Trigonal Pd3Au3Sn2 from first principles

This crystal was modelled from Ni3Cu3Sn2 (R3m; itself made from Cu3Sn by substitution) by replacing Ni by Pd, then replacing Cu by Au.

Method
PBE: plane-wave DFT (GPAW), gave the structure
PET-OMat-S: machine-learned potential, relaxed for itself

Computing times, on virtual CPUs of a shared server
Method | k-points | One run
PBE (GPAW) | 10×10×10 | 5 min on 8 CPUs
PET-OMat-S | n/a | under 1 s on 1 CPU
One run is the wall time to compute the 8-atom cell from scratch, at fixed geometry with those k-points, plus any analysis of its bands, orbitals and charges, which differs between methods.

A machine-learned potential finds that this structure, once disturbed, distorts and gains at least 38 meV per atom. The density of states is a broadened average over interpolated bands, and can be 20% or more from the value at the Fermi level itself.

Structure
Trigonal, R3m (No. 160, hexagonal axes), with a = 4.642 Å, c = 23.292 Å
Pd 3a (0, 0, 0.3709), 3a (0, 0, 0.2484), 3a (0, 0, 0.6283)
Au 3a (0, 0, 0.7494), 3a (0, 0, 0.1224), 3a (0, 0, 0.8781)
Sn 3a (0, 0, 0.9977), 3a (0, 0, 0.5048)

Stability
At 0 K, PET-OMat-S finds almost no stiffness against one strain.

Properties
Property | Method and value
Formation energy (eV/atom) | PBE gives −0.231, PET-OMat-S gives −0.247
Volume per atom (Å³) | PBE gives 18.11, PET-OMat-S gives 18.06
Density of states at E_F (states/eV per atom) | PBE gives 0.44

It has no band gap in PBE.